Relaxed structures: GeSSe

In a sheet of GeSSe, one Ge atom in 16 (next to 2 S and 4 Se) was replaced by Ga, In or Ta. All runs used one cell of 48 atoms, in which the atoms and the in-plane lattice relaxed.

Ga substituting for Ge (next to 2 S and 4 Se) in a sheet of GeSSe, 1 in 16, relaxed in PBE:
48
Lattice="14.0452 0 0 -7.0226 12.2887 0 0 0 16.0745" pbc="T T F"
Se -1.755 5.126 6.494
Se 1.755 5.126 6.494
Se 5.265 5.118 6.469
Se 8.78 5.118 6.469
Se -5.24 11.233 6.465
Se 5.24 11.233 6.465
Se -1.756 11.267 6.493
Se 1.756 11.267 6.493
S 3.509 2.031 6.663
S 7.023 2.032 6.661
S 10.536 2.031 6.663
S 0 2.055 6.673
S -3.507 8.166 6.685
S 0 8.18 6.69
S 3.507 8.166 6.685
S 7.023 8.165 6.659
Ga 0 0 8.037
Ge 3.476 0 8.037
Ge 7.023 0 8.037
Ge 10.569 0 8.037
Ge -1.74 3.059 8.037
Ge 1.74 3.059 8.037
Ge 5.261 3.071 8.02
Ge 8.784 3.071 8.02
Ge -3.511 6.144 8.037
Ge 3.511 6.144 8.037
Ge 7.023 6.145 8.021
Ge 5.283 9.23 8.038
Ge 8.762 9.23 8.038
Ge 0 6.144 8.054
Ge -1.762 9.218 8.055
Ge 1.762 9.218 8.055
S 0 4.124 9.415
S 3.516 4.123 9.39
S 7.023 4.108 9.384
S 10.529 4.123 9.39
S 7.023 10.234 9.402
S -3.513 10.257 9.411
S 0 10.257 9.413
S 3.513 10.257 9.411
Se 5.266 1.022 9.581
Se 8.779 1.022 9.581
Se 1.783 1.056 9.61
Se 12.262 1.056 9.61
Se -1.757 7.171 9.605
Se 1.757 7.171 9.605
Se 5.268 7.162 9.58
Se 8.777 7.162 9.58

In substituting for Ge (next to 2 S and 4 Se) in a sheet of GeSSe, 1 in 16, relaxed in PBE:
48
Lattice="14.1136 0 0 -7.0568 12.3432 0 0 0 16.0745" pbc="T T F"
Se -5.173 11.219 6.429
Se 5.173 11.219 6.429
Se 5.291 5.138 6.466
Se 8.822 5.138 6.466
Se -1.77 5.173 6.502
Se 1.77 5.173 6.502
Se -1.754 11.317 6.502
Se 1.754 11.317 6.502
S 0 2.19 6.631
S 3.529 2.041 6.661
S 7.057 2.041 6.655
S 10.585 2.041 6.661
S -3.519 8.192 6.693
S 0 8.222 6.701
S 3.519 8.192 6.693
S 7.057 8.187 6.655
In 0 0 8.037
Ge 3.517 0 8.037
Ge 7.057 0 8.037
Ge 10.597 0 8.037
Ge -1.761 3.108 8.035
Ge 1.761 3.108 8.035
Ge 5.291 3.086 8.004
Ge 8.823 3.086 8.004
Ge -3.528 6.172 8.037
Ge 3.528 6.172 8.037
Ge 7.057 6.163 8.009
Ge 5.296 9.236 8.04
Ge 8.818 9.236 8.04
Ge 0 6.181 8.066
Ge -1.766 9.257 8.07
Ge 1.766 9.257 8.07
S 7.057 4.121 9.373
S 0 4.156 9.419
S 3.538 4.151 9.382
S 10.576 4.151 9.382
S 7.057 10.153 9.443
S -3.528 10.302 9.414
S 0 10.302 9.42
S 3.528 10.302 9.414
Se 5.303 1.026 9.573
Se 8.811 1.026 9.573
Se 1.884 1.124 9.646
Se 12.23 1.124 9.646
Se -1.765 7.205 9.609
Se 1.765 7.205 9.609
Se 5.287 7.17 9.572
Se 8.827 7.17 9.572

Ta substituting for Ge (next to 2 S and 4 Se) in a sheet of GeSSe, 1 in 16, relaxed in PBE:
48
Lattice="14.3237 0 0 -7.1619 12.2213 0 0 0 16.0745" pbc="T T F"
Se 5.36 5.085 6.441
Se 8.964 5.085 6.441
Se -1.78 11.234 6.422
Se 1.78 11.234 6.422
Se -1.791 5.029 6.468
Se 1.791 5.029 6.468
S -3.509 8.096 6.507
S 3.51 8.096 6.507
S 7.162 2.055 6.648
S 0 8.138 6.57
S 7.162 8.203 6.627
S 3.545 2.031 6.71
S 10.779 2.031 6.71
Se -5.518 11.268 6.711
Se 5.518 11.268 6.711
S 0 1.911 6.901
Ge -5.159 9.078 7.816
Ge 5.159 9.078 7.816
Ge 7.162 6.136 7.949
Ge -1.732 9.176 7.946
Ge 1.733 9.176 7.946
Ge 7.162 0.026 7.968
Ge 5.374 3.074 8.028
Ge 8.95 3.074 8.028
Ge -3.559 6.078 7.956
Ge 0 6.087 7.98
Ge 3.559 6.078 7.956
Ge -3.514 12.201 8.018
Ge 3.515 12.201 8.018
Ge -1.767 3.049 8.104
Ge 1.767 3.049 8.104
Ta 7.162 12.13 8.704
S -3.511 10.126 9.326
S 3.511 10.126 9.326
S 0 10.197 9.32
S 0 4.138 9.441
S 7.162 4.127 9.371
S 3.618 4.152 9.389
S 10.706 4.152 9.389
Se -1.794 7.141 9.48
Se 1.795 7.141 9.48
Se 5.346 7.209 9.463
Se 8.978 7.209 9.463
Se 5.422 1.006 9.555
Se 8.902 1.006 9.555
Se 1.913 1.133 9.793
Se 12.411 1.133 9.793
S 7.162 10.278 9.918
